Computed properties of Nb3MoIr6Co6 (Imm2)

This crystal was derived from Mo2Ir3Co3 (P-6m2) by replacing 75% of the Mo by Nb in an ordered pattern.

Method
VASP relaxed the cell in r2SCAN, with PBE PAW potentials (Co, Nb_sv, Mo_sv, Ir), a 450 eV cutoff, Gaussian smearing of 0.1 eV. A copy was also relaxed with PBEsol (VASP) and the machine-learned potential PET-OMat-S.

Computing times, on virtual CPUs of a shared Intel Xeon server
Method | k-points | One run
r2SCAN (VASP) | 7×7×7 | 15 min on 16 CPUs
PBEsol (VASP) | 7×7×7 | 5.5 min on 16 CPUs
PET-OMat-S | n/a | under 1 s on 1 CPU
One run is the wall time to compute the 16-atom cell from scratch, at fixed geometry with those k-points, plus any analysis of its bands, orbitals and charges, which differs between methods.

r2SCAN tends to overstate a metal's moments. The spins were started parallel, and another order may lie lower.

Structure
{"space_group": "Imm2 (No. 44)", "abc_angstrom": [5.412, 8.616, 9.377], "angles": [90, 90, 90], "sites": [["Co", "8e", 0.2475, 0.2482, 0.2508], ["Co", "4d", 0, 0.2511, 0.4984], ["Nb", "4d", 0, 0.2505, 0], ["Mo", "2b", 0.5, 0, 0.1665], ["Nb", "2a", 0, 0, 0.6668], ["Ir", "4c", 0.2438, 0, 0.4126], ["Ir", "4c", 0.2583, 0, 0.9159], ["Ir", "2a", 0, 0, 0.1711], ["Ir", "2b", 0, 0.5, 0.1719]]}

Properties
Method | Formation energy (eV/atom) | Spin moment per atom (μB) | Volume per atom (Å³) | Bulk modulus (GPa)
r2SCAN | −0.320 | 0.40 | 13.66 | n/a
PBEsol | −0.357 | 0.05 | 13.20 | n/a
PET-OMat-S | −0.327 | n/a | 13.74 | 255

It has no band gap in r2SCAN, and the states at the Fermi level are mainly Co d and Ir d.

Stability
At 0 K, PET-OMat-S finds no imaginary vibration in a supercell of 32 atoms. Its r2SCAN energy of mixing from Mo2Ir3Co3 and Nb2Ir3Co3 in the P-6m2 structure is +4 meV/atom.